Relaxed structures: ScHfFe4

Biaxial strain was applied to ScHfFe4 in the (110) plane. Positive strain is tensile. The atoms and the rest of the lattice relaxed, so that the only stress is the imposed one.

ScHfFe4 (F-43m), spin-polarized, relaxed in PBEsol (VASP):
{"group": "F-43m", "cell": {"a": 6.857}, "sites": [["Fe", "16e", 0.125, 0.125, 0.375], ["Hf", "4d", 0.25, 0.25, 0.75], ["Sc", "4a", 0, 0, 0]]}

ScHfFe4 (F-43m), -3% biaxial strain in the (110) plane, spin-polarized, relaxed in PBEsol (VASP):
{"group": "Imm2", "cell": {"a": 4.703, "b": 4.974, "c": 6.651}, "sites": [["Fe", "4c", 0.2499, 0, 0.375], ["Fe", "4d", 0, 0.2501, 0.6249], ["Hf", "2b", 0, 0.5, 0.2484], ["Sc", "2a", 0, 0, 0.0018]]}

ScHfFe4 (F-43m), -1.5% biaxial strain in the (110) plane, spin-polarized, relaxed in PBEsol (VASP):
{"group": "Imm2", "cell": {"a": 4.776, "b": 4.91, "c": 6.754}, "sites": [["Fe", "4c", 0.2499, 0, 0.375], ["Fe", "4d", 0, 0.25, 0.6249], ["Hf", "2b", 0, 0.5, 0.2491], ["Sc", "2a", 0, 0, 0.001]]}

ScHfFe4 (F-43m), +1.5% biaxial strain in the (110) plane, spin-polarized, relaxed in PBEsol (VASP):
{"group": "Imm2", "cell": {"a": 4.79, "b": 4.921, "c": 6.96}, "sites": [["Fe", "4c", 0.2498, 0, 0.375], ["Fe", "4d", 0, 0.2499, 0.625], ["Hf", "2b", 0, 0.5, 0.2488], ["Sc", "2a", 0, 0, 0.0011]]}

ScHfFe4 (F-43m), +3% biaxial strain in the (110) plane, spin-polarized, relaxed in PBEsol (VASP):
{"group": "Imm2", "cell": {"a": 4.735, "b": 4.994, "c": 7.063}, "sites": [["Fe", "4c", 0.2498, 0, 0.375], ["Fe", "4d", 0, 0.2497, 0.6251], ["Hf", "2b", 0, 0.5, 0.2474], ["Sc", "2a", 0, 0, 0.0024]]}

ScHfFe4 (F-43m), +3% biaxial strain in the (110) plane, other dimensions held, spin-polarized, relaxed in PBEsol (VASP):
{"group": "Imm2", "cell": {"a": 4.849, "b": 4.994, "c": 7.063}, "sites": [["Fe", "4c", 0.2498, 0, 0.3751], ["Fe", "4d", 0, 0.2497, 0.625], ["Hf", "2b", 0, 0.5, 0.2485], ["Sc", "2a", 0, 0, 0.0013]]}
